Crystal record: MnCoAs2P2 (P2/m)

This crystal was derived from MnCoAs4 (P2/m; itself made from FeSb2 by substitution) by making a 1 + 1 superlattice of As and P (010) planes (on the ordered crystal's own axes).

We optimised the atoms and lattice with plane-wave PBEsol in VASP, keeping the symmetry. We then ran SCAN (VASP) on the result. For comparison we relaxed it with the machine-learned potential SevenNet-0.

Computing times, on virtual CPUs of a shared server
Method | k-points | One run
PBEsol (VASP) | 14×8×7 | 4.3 min on 6 CPUs
SCAN (VASP) | 14×8×7 | 29 min on 12 CPUs
SevenNet-0 | n/a | under 1 s on 1 CPU
One run is the wall time to compute the 6-atom cell from scratch, at fixed geometry with those k-points, plus any analysis of its bands, orbitals and charges, which differs between methods.

The formation energy's elemental references include antiferromagnetic fcc Mn and orthorhombic P. Bulk MnCoAs2P2 (1 + 1 superlattice) was computed with parallel spins. At its relaxed geometry under PBEsol, one antiparallel start ends about 35 meV per magnetic atom higher, and no other order was tried.

data_MnCoAs2P2
_symmetry_space_group_name_H-M 'P2/m'
_symmetry_Int_Tables_number 10
_cell_length_a 5.116
_cell_length_b 2.794
_cell_length_c 5.796
_cell_angle_alpha 90
_cell_angle_beta 91.51
_cell_angle_gamma 90
loop_
_atom_site_label
_atom_site_fract_x
_atom_site_fract_y
_atom_site_fract_z
Mn1 0 0 0
Co1 0.5 0.5 0.5
P1 0.1719 0 0.3686
As1 0.6798 0.5 0.1397

Property | PBEsol | SevenNet-0 | SCAN
Formation energy (eV/atom) | −0.417 | −0.412 | n/a
Spin moment per atom (μB) | 0.14 | n/a | 0.18
Volume per atom (Å³) | 13.80 | 14.42 | n/a
Bulk modulus (GPa) | n/a | 167 | n/a

It has no band gap in PBEsol, and the states at the Fermi level are mainly Mn d and Co d.

At 0 K, SevenNet-0 finds it unstable, with imaginary vibration in a supercell of 24 atoms (down to 58i cm⁻¹).